Relaxed structures: CuAlOSe

In CuAlOSe, every Cu atom was replaced by Ag or Au. Each began in the structure of CuAlOSe, and the atoms and the lattice relaxed within its symmetry.

CuAlOSe (P4/nmm), unstable to distortion according to a learned potential, relaxed in rev-vdW-DF2 (VASP):
{"group": "P4/nmm", "origin": 2, "cell": {"a": 3.537, "c": 8.798}, "sites": [["Al", "2c", 0.25, 0.25, 0.5927], ["Cu", "2a", 0.25, 0.75, 0], ["O", "2b", 0.25, 0.75, 0.5], ["Se", "2c", 0.25, 0.25, 0.2017]]}

AgAlOSe (P4/nmm), unstable to distortion according to a learned potential, relaxed in rev-vdW-DF2 (VASP):
{"group": "P4/nmm", "origin": 2, "cell": {"a": 3.647, "c": 9.316}, "sites": [["Ag", "2a", 0.25, 0.75, 0], ["Al", "2c", 0.25, 0.25, 0.5849], ["O", "2b", 0.25, 0.75, 0.5], ["Se", "2c", 0.25, 0.25, 0.2262]]}

AuAlOSe (P4/nmm), unstable to distortion according to a learned potential, relaxed in r2SCAN+rVV10 (VASP):
{"group": "P4/nmm", "origin": 2, "cell": {"a": 3.638, "c": 9.444}, "sites": [["Al", "2c", 0.25, 0.25, 0.5826], ["Au", "2a", 0.25, 0.75, 0], ["O", "2b", 0.25, 0.75, 0.5], ["Se", "2c", 0.25, 0.25, 0.2325]]}

AuAlOSe (P4/nmm), unstable to distortion according to a learned potential, relaxed in rev-vdW-DF2 (VASP):
{"group": "P4/nmm", "origin": 2, "cell": {"a": 3.66, "c": 9.502}, "sites": [["Al", "2c", 0.25, 0.25, 0.5842], ["Au", "2a", 0.25, 0.75, 0], ["O", "2b", 0.25, 0.75, 0.5], ["Se", "2c", 0.25, 0.25, 0.2315]]}
